Relaxed structures: SnSSe

In a sheet of SnSSe, every Sn atom was replaced by Ge or Hf. Each began in the structure of SnSSe, and the atoms and the in-plane lattice relaxed within its symmetry.

A sheet of GeSSe, relaxed in r2SCAN (VASP):
3
Lattice="3.5132 0 0 -1.7566 3.0425 0 0 0 15.9018" pbc="T T F"
Se 0 2.028 6.519
Ge 0 0 8.023
S 1.757 1.014 9.385

A sheet of HfSSe, relaxed in r2SCAN (VASP):
3
Lattice="3.7027 0 0 -1.8513 3.2066 0 0 0 16.1103" pbc="T T F"
Se 0 2.138 6.558
Hf 0 0 8.156
S 1.851 1.069 9.531

A sheet of GeSSe, held on the lattice of SnSSe, relaxed in r2SCAN (VASP):
3
Lattice="3.7537 0 0 -1.8768 3.2508 0 0 0 16.0842" pbc="T T F"
Se 0 2.167 6.673
Ge 0 0 8.11
S 1.877 1.084 9.415
